Relaxed structures: Rh7Al

In Rh7Al, one Rh atom in 28 (next to 2 Al and 10 Rh) was replaced by Cu, Pd or Au. All runs used one cell of 32 atoms, in which the atoms and the lattice relaxed.

Rh7Al (Fm-3m), relaxed in r2SCAN+SOC:
{"group": "Fm-3m", "cell": {"a": 7.589}, "sites": [["Al", "4b", 0, 0, 0.5], ["Rh", "4a", 0, 0, 0], ["Rh", "24d", 0, 0.25, 0.25]]}

Rh7Al (Fm-3m), relaxed in HSE06:
{"group": "Fm-3m", "cell": {"a": 7.547}, "sites": [["Al", "4b", 0, 0, 0.5], ["Rh", "4a", 0, 0, 0], ["Rh", "24d", 0, 0.25, 0.25]]}

Rh7Al (Fm-3m), relaxed in HSE03:
{"group": "Fm-3m", "cell": {"a": 7.554}, "sites": [["Al", "4b", 0, 0, 0.5], ["Rh", "4a", 0, 0, 0], ["Rh", "24d", 0, 0.25, 0.25]]}

Cu substituting for Rh (next to 2 Al and 10 Rh) in Rh7Al (Fm-3m), 1 in 28, relaxed in r2SCAN:
{"group": "Cmmm", "cell": {"a": 10.729, "b": 10.748, "c": 7.549}, "sites": [["Al", "4h", 0.2499, 0.5, 0.5], ["Al", "4i", 0, 0.2505, 0], ["Cu", "2a", 0, 0, 0], ["Rh", "2b", 0, 0.5, 0], ["Rh", "2c", 0, 0.5, 0.5], ["Rh", "2d", 0, 0, 0.5], ["Rh", "4e", 0.25, 0.25, 0], ["Rh", "4f", 0.25, 0.25, 0.5], ["Rh", "4g", 0.2488, 0.5, 0], ["Rh", "4j", 0, 0.2495, 0.5], ["Rh", "16r", 0.1248, 0.1247, 0.2495], ["Rh", "16r", 0.1251, 0.3754, 0.2503]]}

Cu substituting for Rh (next to 2 Al and 10 Rh) in Rh7Al (Fm-3m), 1 in 28, relaxed in PBEsol:
{"group": "Cmmm", "cell": {"a": 10.678, "b": 10.695, "c": 7.519}, "sites": [["Al", "4h", 0.2499, 0.5, 0.5], ["Al", "4i", 0, 0.2503, 0], ["Cu", "2a", 0, 0, 0], ["Rh", "2b", 0, 0.5, 0], ["Rh", "2c", 0, 0.5, 0.5], ["Rh", "2d", 0, 0, 0.5], ["Rh", "4e", 0.25, 0.25, 0], ["Rh", "4f", 0.25, 0.25, 0.5], ["Rh", "4g", 0.2489, 0.5, 0], ["Rh", "4j", 0, 0.2496, 0.5], ["Rh", "16r", 0.1248, 0.1246, 0.2496], ["Rh", "16r", 0.125, 0.3754, 0.2503]]}

Cu substituting for Rh (next to 2 Al and 10 Rh) in Rh7Al (Fm-3m), 1 in 28, relaxed in r2SCAN+SOC:
{"group": "Cmmm", "cell": {"a": 10.731, "b": 10.748, "c": 7.55}, "sites": [["Al", "4h", 0.25, 0.5, 0.5], ["Al", "4i", 0, 0.2504, 0], ["Cu", "2a", 0, 0, 0], ["Rh", "2b", 0, 0.5, 0], ["Rh", "2c", 0, 0.5, 0.5], ["Rh", "2d", 0, 0, 0.5], ["Rh", "4e", 0.25, 0.25, 0], ["Rh", "4f", 0.25, 0.25, 0.5], ["Rh", "4g", 0.2488, 0.5, 0], ["Rh", "4j", 0, 0.2495, 0.5], ["Rh", "16r", 0.1247, 0.1247, 0.2494], ["Rh", "16r", 0.1251, 0.3754, 0.2503]]}

Cu substituting for Rh (next to 2 Al and 10 Rh) in Rh7Al (Fm-3m), 1 in 28, relaxed in HSE06:
{"group": "Cmmm", "cell": {"a": 10.683, "b": 10.695, "c": 7.506}, "sites": [["Al", "4h", 0.2499, 0.5, 0.5], ["Al", "4i", 0, 0.2508, 0], ["Cu", "2a", 0, 0, 0], ["Rh", "2b", 0, 0.5, 0], ["Rh", "2c", 0, 0.5, 0.5], ["Rh", "2d", 0, 0, 0.5], ["Rh", "4e", 0.25, 0.25, 0], ["Rh", "4f", 0.25, 0.25, 0.5], ["Rh", "4g", 0.2477, 0.5, 0], ["Rh", "4j", 0, 0.2494, 0.5], ["Rh", "16r", 0.125, 0.3754, 0.2502], ["Rh", "16r", 0.1251, 0.1248, 0.2501]]}

Pd substituting for Rh (next to 2 Al and 10 Rh) in Rh7Al (Fm-3m), 1 in 28, relaxed in r2SCAN:
{"group": "Cmmm", "cell": {"a": 10.743, "b": 10.748, "c": 7.586}, "sites": [["Al", "4g", 0.2496, 0, 0], ["Al", "4j", 0, 0.2495, 0.5], ["Pd", "2b", 0, 0.5, 0], ["Rh", "2a", 0, 0, 0], ["Rh", "2c", 0, 0.5, 0.5], ["Rh", "2d", 0, 0, 0.5], ["Rh", "4e", 0.25, 0.25, 0], ["Rh", "4f", 0.25, 0.25, 0.5], ["Rh", "4h", 0.2499, 0.5, 0.5], ["Rh", "4i", 0, 0.2473, 0], ["Rh", "16r", 0.1249, 0.1248, 0.2501], ["Rh", "16r", 0.1252, 0.3739, 0.252]]}

Pd substituting for Rh (next to 2 Al and 10 Rh) in Rh7Al (Fm-3m), 1 in 28, relaxed in PBEsol:
{"group": "Cmmm", "cell": {"a": 10.691, "b": 10.696, "c": 7.553}, "sites": [["Al", "4g", 0.2498, 0, 0], ["Al", "4j", 0, 0.2494, 0.5], ["Pd", "2b", 0, 0.5, 0], ["Rh", "2a", 0, 0, 0], ["Rh", "2c", 0, 0.5, 0.5], ["Rh", "2d", 0, 0, 0.5], ["Rh", "4e", 0.25, 0.25, 0], ["Rh", "4f", 0.25, 0.25, 0.5], ["Rh", "4h", 0.2499, 0.5, 0.5], ["Rh", "4i", 0, 0.2476, 0], ["Rh", "16r", 0.1249, 0.1248, 0.2501], ["Rh", "16r", 0.1252, 0.374, 0.252]]}

Pd substituting for Rh (next to 2 Al and 10 Rh) in Rh7Al (Fm-3m), 1 in 28, relaxed in r2SCAN+SOC:
{"group": "Cmmm", "cell": {"a": 10.744, "b": 10.749, "c": 7.587}, "sites": [["Al", "4g", 0.2496, 0, 0], ["Al", "4j", 0, 0.2495, 0.5], ["Pd", "2b", 0, 0.5, 0], ["Rh", "2a", 0, 0, 0], ["Rh", "2c", 0, 0.5, 0.5], ["Rh", "2d", 0, 0, 0.5], ["Rh", "4e", 0.25, 0.25, 0], ["Rh", "4f", 0.25, 0.25, 0.5], ["Rh", "4h", 0.2499, 0.5, 0.5], ["Rh", "4i", 0, 0.2473, 0], ["Rh", "16r", 0.1249, 0.1248, 0.2501], ["Rh", "16r", 0.1251, 0.3739, 0.252]]}

Pd substituting for Rh (next to 2 Al and 10 Rh) in Rh7Al (Fm-3m), 1 in 28, relaxed in HSE06:
{"group": "Cmmm", "cell": {"a": 10.687, "b": 10.701, "c": 7.541}, "sites": [["Al", "4g", 0.2498, 0, 0], ["Al", "4j", 0, 0.2496, 0.5], ["Pd", "2b", 0, 0.5, 0], ["Rh", "2a", 0, 0, 0], ["Rh", "2c", 0, 0.5, 0.5], ["Rh", "2d", 0, 0, 0.5], ["Rh", "4e", 0.25, 0.25, 0], ["Rh", "4f", 0.25, 0.25, 0.5], ["Rh", "4h", 0.2499, 0.5, 0.5], ["Rh", "4i", 0, 0.246, 0], ["Rh", "16r", 0.1251, 0.1248, 0.25], ["Rh", "16r", 0.1251, 0.3739, 0.2519]]}

Au substituting for Rh (next to 2 Al and 10 Rh) in Rh7Al (Fm-3m), 1 in 28, relaxed in r2SCAN:
{"group": "Cmmm", "cell": {"a": 10.769, "b": 10.773, "c": 7.593}, "sites": [["Al", "4g", 0.2463, 0, 0], ["Al", "4j", 0, 0.2494, 0.5], ["Au", "2b", 0, 0.5, 0], ["Rh", "2a", 0, 0, 0], ["Rh", "2c", 0, 0.5, 0.5], ["Rh", "2d", 0, 0, 0.5], ["Rh", "4e", 0.25, 0.25, 0], ["Rh", "4f", 0.25, 0.25, 0.5], ["Rh", "4h", 0.25, 0.5, 0.5], ["Rh", "4i", 0, 0.2449, 0], ["Rh", "16r", 0.1248, 0.1248, 0.2505], ["Rh", "16r", 0.1258, 0.373, 0.254]]}

Au substituting for Rh (next to 2 Al and 10 Rh) in Rh7Al (Fm-3m), 1 in 28, relaxed in PBEsol:
{"group": "Cmmm", "cell": {"a": 10.716, "b": 10.719, "c": 7.561}, "sites": [["Al", "4g", 0.2465, 0, 0], ["Al", "4j", 0, 0.2493, 0.5], ["Au", "2b", 0, 0.5, 0], ["Rh", "2a", 0, 0, 0], ["Rh", "2c", 0, 0.5, 0.5], ["Rh", "2d", 0, 0, 0.5], ["Rh", "4e", 0.25, 0.25, 0], ["Rh", "4f", 0.25, 0.25, 0.5], ["Rh", "4h", 0.2499, 0.5, 0.5], ["Rh", "4i", 0, 0.2453, 0], ["Rh", "16r", 0.1247, 0.1248, 0.2505], ["Rh", "16r", 0.1258, 0.3731, 0.2538]]}

Au substituting for Rh (next to 2 Al and 10 Rh) in Rh7Al (Fm-3m), 1 in 28, relaxed in r2SCAN+SOC:
{"group": "Cmmm", "cell": {"a": 10.768, "b": 10.772, "c": 7.594}, "sites": [["Al", "4g", 0.2465, 0, 0], ["Al", "4j", 0, 0.2494, 0.5], ["Au", "2b", 0, 0.5, 0], ["Rh", "2a", 0, 0, 0], ["Rh", "2c", 0, 0.5, 0.5], ["Rh", "2d", 0, 0, 0.5], ["Rh", "4e", 0.25, 0.25, 0], ["Rh", "4f", 0.25, 0.25, 0.5], ["Rh", "4h", 0.25, 0, 0.5], ["Rh", "4i", 0, 0.2451, 0], ["Rh", "16r", 0.1248, 0.1248, 0.2505], ["Rh", "16r", 0.1258, 0.3731, 0.2538]]}

Au substituting for Rh (next to 2 Al and 10 Rh) in Rh7Al (Fm-3m), 1 in 28, relaxed in HSE06:
{"group": "Cmmm", "cell": {"a": 10.712, "b": 10.725, "c": 7.549}, "sites": [["Al", "4g", 0.2461, 0, 0], ["Al", "4j", 0, 0.2494, 0.5], ["Au", "2b", 0, 0.5, 0], ["Rh", "2a", 0, 0, 0], ["Rh", "2c", 0, 0.5, 0.5], ["Rh", "2d", 0, 0, 0.5], ["Rh", "4e", 0.25, 0.25, 0], ["Rh", "4f", 0.25, 0.25, 0.5], ["Rh", "4h", 0.2498, 0.5, 0.5], ["Rh", "4i", 0, 0.2441, 0], ["Rh", "16r", 0.1249, 0.1247, 0.2504], ["Rh", "16r", 0.1256, 0.3728, 0.2541]]}

Au substituting for Rh (next to 2 Al and 10 Rh) in Rh7Al (Fm-3m), 1 in 28, relaxed in HSE03:
{"group": "Cmmm", "cell": {"a": 10.723, "b": 10.734, "c": 7.556}, "sites": [["Al", "4g", 0.2461, 0, 0], ["Al", "4j", 0, 0.2495, 0.5], ["Au", "2b", 0, 0.5, 0], ["Rh", "2a", 0, 0, 0], ["Rh", "2c", 0, 0.5, 0.5], ["Rh", "2d", 0, 0, 0.5], ["Rh", "4e", 0.25, 0.25, 0], ["Rh", "4f", 0.25, 0.25, 0.5], ["Rh", "4h", 0.2499, 0.5, 0.5], ["Rh", "4i", 0, 0.2443, 0], ["Rh", "16r", 0.1248, 0.1247, 0.2505], ["Rh", "16r", 0.1257, 0.3729, 0.2541]]}
